Relaxed structures: HfGe4SiN8

In HfGe4SiN8, one N atom in 32 (next to 1 Si) was replaced by C, O or P. All runs used one cell of 56 atoms, in which the atoms and the lattice relaxed.

HfGe4SiN8 (R3m), relaxed in r2SCAN+D3(BJ)-ATM:
{"group": "R3m", "cell": {"a": 5.876, "c": 14.356}, "sites": [["Ge", "3a", 0, 0, 0.7454], ["Ge", "9b", 0.003, 0.5015, 0.6262], ["Hf", "3a", 0, 0, 0.1304], ["N", "3a", 0, 0, 0.3686], ["N", "3a", 0, 0, 0.8833], ["N", "9b", 0.17, 0.3401, 0.2117], ["N", "9b", 0.1722, 0.3445, 0.7013], ["Si", "3a", 0, 0, 0.5047]]}

C substituting for N (next to 1 Si) in HfGe4SiN8 (R3m), 1 in 32, spin-polarized, relaxed in r2SCAN:
56
Lattice="-0.0135 6.8183 4.7925 5.9115 3.3975 -4.7925 -5.903 3.4081 -4.7744" pbc="T T T"
Hf -0.01 6.816 -7.683
Si -2.955 5.124 -7.102
Si 2.947 5.109 -7.126
Si -0.017 10.213 -7.102
N -1.509 5.95 -6.521
N 1.503 5.942 -6.526
N -0.009 8.547 -6.521
Ge 0.024 5.086 -5.37
Ge 1.505 7.651 -5.37
Ge -1.483 7.667 -5.338
N -4.488 4.238 -4.269
N -1.422 4.231 -4.293
N 1.435 4.216 -4.282
N 4.48 4.224 -4.291
N 0.024 6.797 -4.277
N 2.964 6.865 -4.282
N 1.523 9.332 -4.293
N -0.016 11.983 -4.269
N -2.937 6.874 -4.25
N -1.523 9.322 -4.25
Ge 2.957 5.103 -3.657
Ge -2.953 5.105 -3.645
Ge 0.001 10.221 -3.645
Hf -0.015 3.377 -2.932
Hf 2.966 8.54 -2.932
Hf -3.013 8.55 -2.903
Si 0.068 6.771 -2.355
N -1.512 2.537 -1.746
N 1.507 2.549 -1.741
N -2.964 5.087 -1.671
N 0.036 5.112 -1.75
N 2.959 5.102 -1.663
C -1.443 7.644 -1.659
N 1.489 7.628 -1.75
N 4.444 7.636 -1.741
N -4.502 7.659 -1.739
N 0.011 10.239 -1.671
N -2.985 10.285 -1.739
N 2.945 10.257 -1.746
Ge -0.007 1.691 -0.573
Ge 1.495 4.246 -0.595
Ge -1.487 4.263 -0.583
Ge -2.995 6.809 -0.613
Ge 2.968 6.798 -0.595
Ge -1.496 9.405 -0.613
Ge 1.463 9.372 -0.583
Ge 4.431 9.376 -0.573
Ge -4.462 9.387 -0.534
N -0.004 3.405 0.506
N -1.512 5.931 0.493
N 1.52 5.933 0.505
N -2.993 8.538 0.549
N 2.947 8.517 0.506
N 0.005 8.56 0.493
Ge -0.007 6.814 1.144
N -0.017 6.82 3.125

C substituting for N (next to 1 Si) in HfGe4SiN8 (R3m), 1 in 32, spin-polarized, relaxed in PBEsol:
56
Lattice="-0.0141 6.8302 4.7862 5.9222 3.4028 -4.7862 -5.913 3.4138 -4.767" pbc="T T T"
Hf -0.009 6.827 -7.655
Si -2.962 5.131 -7.101
Si 2.952 5.118 -7.124
Si -0.017 10.232 -7.101
N -1.514 5.957 -6.52
N 1.509 5.951 -6.524
N -0.008 8.566 -6.52
Ge 0.023 5.092 -5.361
Ge 1.51 7.667 -5.361
Ge -1.485 7.68 -5.329
N -4.499 4.243 -4.26
N -1.422 4.235 -4.287
N 1.434 4.221 -4.272
N 4.491 4.229 -4.282
N 0.023 6.809 -4.275
N 2.969 6.88 -4.272
N 1.53 9.347 -4.287
N -0.016 12.008 -4.26
N -2.941 6.887 -4.24
N -1.526 9.336 -4.24
Ge 2.963 5.112 -3.652
Ge -2.957 5.111 -3.641
Ge 0.003 10.239 -3.641
Hf -0.017 3.385 -2.913
Hf -3.01 8.56 -2.883
Hf 2.967 8.555 -2.913
Si 0.059 6.788 -2.352
N 0.035 5.124 -1.753
N 1.488 7.641 -1.753
N -1.517 2.54 -1.75
N 1.51 2.553 -1.745
N -2.968 5.096 -1.668
N 2.965 5.11 -1.661
N 4.452 7.648 -1.745
N -4.512 7.674 -1.744
C -1.448 7.658 -1.657
N -2.994 10.304 -1.744
N 0.011 10.255 -1.668
N 2.95 10.277 -1.75
Ge -0.006 1.691 -0.571
Ge -1.492 4.27 -0.579
Ge 1.499 4.254 -0.592
Ge -2.993 6.823 -0.611
Ge 2.974 6.808 -0.592
Ge -1.497 9.414 -0.611
Ge 1.464 9.39 -0.579
Ge 4.44 9.393 -0.571
Ge -4.47 9.403 -0.534
N -0.004 3.411 0.504
N -1.516 5.937 0.499
N 1.526 5.941 0.505
N 2.952 8.531 0.504
N -2.998 8.553 0.549
N 0.008 8.578 0.499
Ge -0.005 6.825 1.145
N -0.018 6.832 3.121

C substituting for N (next to 1 Si) in HfGe4SiN8 (R3m), 1 in 32, spin-polarized, relaxed in r2SCAN+D3(BJ)-ATM:
56
Lattice="-0.0135 6.8048 4.7816 5.8999 3.3907 -4.7816 -5.8909 3.4011 -4.763" pbc="T T T"
Hf -0.009 6.802 -7.667
Si -2.949 5.113 -7.088
Si 2.941 5.099 -7.11
Si -0.016 10.193 -7.088
N -1.505 5.937 -6.505
N 1.501 5.93 -6.509
N -0.008 8.53 -6.505
Ge 0.024 5.077 -5.358
Ge 1.502 7.636 -5.358
Ge -1.479 7.651 -5.327
N -4.478 4.23 -4.26
N -1.42 4.223 -4.283
N 1.433 4.208 -4.273
N 4.47 4.216 -4.282
N 0.024 6.783 -4.265
N 2.958 6.851 -4.273
N 1.519 9.314 -4.283
N -0.016 11.959 -4.26
N -2.931 6.859 -4.24
N -1.519 9.304 -4.24
Ge -2.947 5.094 -3.635
Ge 2.952 5.093 -3.647
Ge 0.001 10.2 -3.635
Hf -0.014 3.37 -2.927
Hf -3.003 8.531 -2.897
Hf 2.961 8.522 -2.927
Si 0.068 6.758 -2.351
N -1.509 2.532 -1.74
N 1.504 2.544 -1.736
N -2.958 5.077 -1.668
N 0.036 5.102 -1.744
N 2.953 5.092 -1.661
N -4.492 7.644 -1.733
C -1.439 7.628 -1.654
N 1.486 7.613 -1.744
N 4.435 7.621 -1.736
N 0.011 10.219 -1.668
N 2.939 10.236 -1.74
N -2.98 10.264 -1.733
Ge -0.007 1.688 -0.573
Ge 1.492 4.238 -0.594
Ge -1.484 4.255 -0.583
Ge -2.989 6.796 -0.611
Ge 2.962 6.785 -0.594
Ge -1.494 9.386 -0.611
Ge 1.46 9.353 -0.583
Ge 4.421 9.358 -0.573
Ge -4.453 9.368 -0.535
N -0.004 3.399 0.508
N -1.509 5.92 0.491
N 1.517 5.921 0.504
N 0.005 8.542 0.491
N 2.941 8.5 0.508
N -2.986 8.521 0.551
Ge -0.006 6.8 1.143
N -0.017 6.807 3.116

O substituting for N (next to 1 Si) in HfGe4SiN8 (R3m), 1 in 32, relaxed in r2SCAN:
56
Lattice="-0.028 6.8335 4.8336 5.932 3.3925 -4.8336 -5.871 3.3896 -4.7603" pbc="T T T"
Hf 0.052 6.787 -7.717
Si -2.9 5.089 -7.123
Si 2.992 5.09 -7.129
Si 0.047 10.193 -7.123
N 1.554 5.92 -6.553
N -1.456 5.923 -6.538
N 0.046 8.525 -6.538
Ge 0.057 5.085 -5.379
Ge 1.528 7.634 -5.379
Ge -1.459 7.66 -5.375
N -4.458 4.222 -4.263
N 1.453 4.202 -4.308
N 4.49 4.225 -4.322
N 0.079 6.772 -4.302
N -2.921 6.869 -4.257
N 2.991 6.867 -4.308
N -1.505 9.321 -4.257
N 0.019 11.976 -4.263
N -1.399 4.274 -4.234
N 1.503 9.3 -4.234
Ge 2.975 5.1 -3.664
Ge -2.951 5.123 -3.607
Ge -0.008 10.22 -3.607
Hf 0.076 3.362 -2.902
Hf 3.03 8.479 -2.902
Hf -2.841 8.458 -2.828
Si 0.139 6.737 -2.423
O -1.236 7.531 -2.003
N 1.545 2.516 -1.753
N -1.494 2.552 -1.756
N 4.497 7.63 -1.753
N 2.947 10.244 -1.756
N 0.051 5.117 -1.744
N 2.957 5.11 -1.68
N 1.498 7.623 -1.744
N -4.435 7.658 -1.698
N -2.945 10.238 -1.698
N -2.961 5.142 -1.642
N -0.029 10.219 -1.642
Ge -0.022 1.702 -0.561
Ge -1.485 4.307 -0.591
Ge 1.432 9.359 -0.591
Ge 4.419 9.394 -0.561
Ge 1.494 4.284 -0.546
Ge 2.941 6.79 -0.546
Ge -4.476 9.402 -0.548
Ge -3.129 6.792 -0.42
Ge -1.542 9.54 -0.42
N -0.002 3.423 0.527
N -1.552 5.981 0.488
N 2.939 8.516 0.527
N -0.051 8.579 0.488
N 1.551 5.922 0.568
N -2.982 8.539 0.566
Ge -0.008 6.822 1.16
N -0.044 6.843 3.145

O substituting for N (next to 1 Si) in HfGe4SiN8 (R3m), 1 in 32, relaxed in PBEsol:
56
Lattice="-0.0258 6.8435 4.8251 5.9395 3.3994 -4.8251 -5.8815 3.3957 -4.7563" pbc="T T T"
Hf 0.05 6.8 -7.691
Si -2.905 5.097 -7.125
Si 2.995 5.099 -7.13
Si 0.047 10.211 -7.125
N 1.557 5.93 -6.551
N -1.462 5.933 -6.539
N 0.045 8.543 -6.539
Ge 0.052 5.093 -5.371
Ge -1.464 7.674 -5.368
Ge 1.529 7.651 -5.371
N -4.469 4.226 -4.257
N 1.45 4.209 -4.299
N 4.499 4.231 -4.313
N 0.073 6.786 -4.297
N -2.926 6.885 -4.251
N 2.994 6.883 -4.299
N -1.511 9.334 -4.251
N 0.019 12 -4.257
N -1.398 4.282 -4.226
N 1.507 9.312 -4.226
Ge 2.977 5.11 -3.659
Ge -2.957 5.131 -3.607
Ge -0.009 10.238 -3.607
Hf 0.074 3.369 -2.882
Hf 3.033 8.494 -2.882
Hf -2.847 8.472 -2.813
Si 0.138 6.749 -2.424
O -1.247 7.549 -1.989
N 1.55 2.519 -1.755
N -1.499 2.556 -1.764
N 4.507 7.641 -1.755
N 2.95 10.263 -1.764
N 0.047 5.129 -1.746
N 2.958 5.121 -1.679
N 1.496 7.637 -1.746
N -4.441 7.668 -1.709
N -2.947 10.255 -1.709
N -2.965 5.151 -1.642
N -0.03 10.235 -1.642
Ge -0.021 1.702 -0.56
Ge -1.49 4.311 -0.588
Ge 1.435 9.377 -0.588
Ge 4.43 9.41 -0.56
Ge 1.497 4.292 -0.544
Ge 2.945 6.801 -0.544
Ge -4.481 9.416 -0.55
Ge -3.125 6.798 -0.424
Ge -1.536 9.55 -0.424
N -0.001 3.428 0.525
N -1.557 5.988 0.49
N 2.945 8.53 0.525
N -0.05 8.597 0.49
N 1.555 5.931 0.574
N -2.983 8.551 0.558
Ge -0.008 6.833 1.159
N -0.043 6.853 3.137

O substituting for N (next to 1 Si) in HfGe4SiN8 (R3m), 1 in 32, relaxed in r2SCAN+D3(BJ)-ATM:
56
Lattice="-0.028 6.8187 4.8213 5.9192 3.3851 -4.8213 -5.8604 3.3835 -4.7499" pbc="T T T"
Hf 0.05 6.773 -7.7
Si -2.896 5.08 -7.109
Si 2.985 5.079 -7.115
Si 0.044 10.172 -7.109
N -1.455 5.912 -6.521
N 1.55 5.908 -6.536
N 0.044 8.508 -6.521
Ge 0.054 5.075 -5.367
Ge -1.457 7.644 -5.363
Ge 1.523 7.619 -5.367
N -4.449 4.214 -4.254
N 1.45 4.194 -4.299
N 4.48 4.216 -4.312
N 0.076 6.759 -4.289
N 2.984 6.851 -4.299
N 0.017 11.95 -4.254
N -1.397 4.265 -4.225
N -2.916 6.854 -4.248
N -1.502 9.302 -4.248
N 1.499 9.281 -4.225
Ge 2.968 5.089 -3.654
Ge -2.945 5.112 -3.599
Ge -0.009 10.198 -3.599
Hf 0.076 3.355 -2.897
Hf 3.024 8.461 -2.897
Hf -2.838 8.441 -2.822
Si 0.137 6.723 -2.417
O -1.236 7.516 -1.992
N -1.492 2.547 -1.751
N 2.939 10.222 -1.751
N 1.541 2.512 -1.745
N 0.049 5.106 -1.738
N 2.95 5.099 -1.678
N -4.429 7.643 -1.695
N 1.494 7.608 -1.738
N 4.486 7.613 -1.745
N -2.942 10.218 -1.695
N -2.955 5.131 -1.64
N -0.03 10.197 -1.64
Ge -0.022 1.699 -0.561
Ge -1.482 4.297 -0.592
Ge 1.429 9.339 -0.592
Ge 4.409 9.373 -0.561
Ge 1.49 4.273 -0.545
Ge 2.935 6.776 -0.545
Ge -4.468 9.382 -0.55
Ge -3.12 6.778 -0.422
Ge -1.539 9.517 -0.422
N -0.002 3.416 0.529
N -1.548 5.969 0.485
N 2.932 8.498 0.529
N -0.052 8.56 0.485
N 1.546 5.91 0.567
N -2.976 8.521 0.565
Ge -0.008 6.807 1.157
N -0.045 6.828 3.135

P substituting for N (next to 1 Si) in HfGe4SiN8 (R3m), 1 in 32, relaxed in r2SCAN:
56
Lattice="-0.0303 6.851 4.8216 5.9483 3.3993 -4.8216 -5.9764 3.4505 -4.8199" pbc="T T T"
Hf -0.081 6.88 -7.707
Si 2.929 5.143 -7.172
Si -3.017 5.201 -7.158
Si -0.095 10.263 -7.158
N -1.566 6.004 -6.557
N 1.478 5.98 -6.583
N -0.064 8.604 -6.557
Ge 0.062 5.112 -5.411
Ge 1.522 7.641 -5.411
Ge -1.544 7.725 -5.346
N 1.436 4.223 -4.312
N 4.515 4.227 -4.32
N -4.562 4.296 -4.276
N -1.453 4.305 -4.297
N 0.07 6.793 -4.34
N 2.979 6.895 -4.312
N -3.029 6.959 -4.295
N -1.623 9.394 -4.295
N 1.463 9.356 -4.297
N -0.083 12.053 -4.276
Ge 2.983 5.111 -3.694
Ge -3.019 5.187 -3.661
Ge -0.084 10.271 -3.661
Hf -0.058 3.321 -2.976
Hf 3.012 8.64 -2.976
Hf -3.289 8.733 -2.974
Si 0.297 6.662 -2.473
N -1.556 2.557 -1.762
N 1.505 2.56 -1.752
N 0.098 5.068 -1.799
N 1.578 7.631 -1.799
P -1.457 7.675 -1.785
N 4.453 7.667 -1.752
N 2.926 10.319 -1.762
N -3.023 5.117 -1.673
N 2.991 5.107 -1.697
N -4.615 7.703 -1.74
N -0.025 10.31 -1.673
N -3.06 10.396 -1.74
Ge 1.516 4.229 -0.66
Ge 3.013 6.823 -0.66
Ge -0.001 1.696 -0.561
Ge -1.497 4.285 -0.576
Ge -3.205 6.85 -0.612
Ge 1.459 9.404 -0.576
Ge 4.448 9.403 -0.561
Ge -1.617 9.601 -0.612
Ge -4.57 9.472 -0.471
N 1.475 5.982 0.394
N -0.017 3.408 0.499
N -1.497 5.907 0.526
N 0.054 8.593 0.526
N 2.958 8.561 0.499
N -3.095 8.621 0.576
Ge -0.023 6.847 1.109
N -0.027 6.849 3.167

P substituting for N (next to 1 Si) in HfGe4SiN8 (R3m), 1 in 32, relaxed in PBEsol:
56
Lattice="-0.0284 6.8619 4.8169 5.9568 3.4064 -4.8169 -5.9778 3.4513 -4.811" pbc="T T T"
Hf -0.076 6.889 -7.678
Si -3.015 5.203 -7.156
Si 2.937 5.15 -7.166
Si -0.085 10.278 -7.156
N -1.564 6.008 -6.55
N 1.486 5.988 -6.586
N -0.056 8.619 -6.55
Ge 0.058 5.116 -5.405
Ge 1.527 7.66 -5.405
Ge -1.54 7.735 -5.327
N 1.437 4.228 -4.303
N 4.527 4.232 -4.314
N -4.564 4.297 -4.263
N -1.446 4.311 -4.286
N 0.074 6.803 -4.339
N 2.986 6.91 -4.303
N -3.03 6.974 -4.279
N -1.626 9.405 -4.279
N 1.472 9.365 -4.286
N -0.075 12.073 -4.263
Ge 2.989 5.12 -3.69
Ge -3.016 5.194 -3.654
Ge -0.078 10.283 -3.654
Hf -0.056 3.325 -2.96
Hf 3.021 8.655 -2.96
Hf -3.303 8.752 -2.949
Si 0.314 6.664 -2.478
N -1.556 2.558 -1.762
N 1.508 2.561 -1.756
N 0.103 5.072 -1.799
N 1.587 7.643 -1.799
P -1.451 7.683 -1.817
N 4.465 7.682 -1.756
N 2.935 10.337 -1.762
N -3.019 5.125 -1.67
N 2.998 5.114 -1.695
N -4.614 7.707 -1.732
N -0.019 10.321 -1.67
N -3.053 10.411 -1.732
Ge 1.522 4.234 -0.656
Ge 3.023 6.833 -0.656
Ge 0.001 1.697 -0.558
Ge -1.499 4.29 -0.576
Ge -3.184 6.858 -0.598
Ge 1.463 9.421 -0.576
Ge 4.46 9.419 -0.558
Ge -1.603 9.597 -0.598
Ge -4.566 9.482 -0.462
N 1.478 5.992 0.393
N -0.016 3.416 0.502
N -1.508 5.924 0.516
N 0.044 8.612 0.516
N 2.962 8.574 0.502
N -3.084 8.626 0.575
Ge -0.026 6.86 1.108
N -0.024 6.86 3.16

P substituting for N (next to 1 Si) in HfGe4SiN8 (R3m), 1 in 32, relaxed in r2SCAN+D3(BJ)-ATM:
56
Lattice="-0.0296 6.837 4.8105 5.9358 3.3929 -4.8105 -5.9614 3.4418 -4.8072" pbc="T T T"
Hf -0.078 6.865 -7.69
Si 2.925 5.131 -7.154
Si -3.008 5.187 -7.142
Si -0.09 10.241 -7.142
N 1.477 5.967 -6.568
N -1.559 5.989 -6.539
N -0.06 8.585 -6.539
Ge 0.059 5.102 -5.4
Ge 1.518 7.628 -5.4
Ge -1.537 7.707 -5.331
N 1.435 4.216 -4.302
N 4.505 4.219 -4.311
N -4.549 4.285 -4.266
N -1.449 4.296 -4.286
N 0.071 6.779 -4.328
N -3.021 6.943 -4.284
N 2.973 6.88 -4.302
N 1.461 9.337 -4.286
N -1.617 9.375 -4.284
N -0.079 12.027 -4.266
Ge 2.977 5.101 -3.684
Ge -3.01 5.176 -3.65
Ge -0.081 10.249 -3.65
Hf -0.055 3.317 -2.969
Hf 3.006 8.619 -2.969
Hf -3.281 8.714 -2.965
Si 0.299 6.647 -2.468
N -1.55 2.551 -1.754
N 0.097 5.058 -1.791
N 1.575 7.617 -1.791
P -1.451 7.658 -1.786
N 2.922 10.296 -1.754
N 1.502 2.554 -1.747
N -3.015 5.106 -1.67
N 2.986 5.096 -1.695
N -4.603 7.686 -1.731
N 4.446 7.652 -1.747
N -0.023 10.288 -1.67
N -3.052 10.373 -1.731
Ge 1.513 4.221 -0.657
Ge 3.008 6.809 -0.657
Ge -0.001 1.693 -0.561
Ge -1.493 4.276 -0.576
Ge -3.189 6.835 -0.605
Ge 1.457 9.385 -0.576
Ge 4.439 9.384 -0.561
Ge -1.608 9.574 -0.605
Ge -4.556 9.45 -0.471
N 1.47 5.971 0.392
N -0.017 3.402 0.503
N -1.496 5.899 0.521
N 2.951 8.543 0.503
N 0.05 8.576 0.521
N -3.083 8.6 0.577
Ge -0.025 6.834 1.109
N -0.027 6.835 3.155
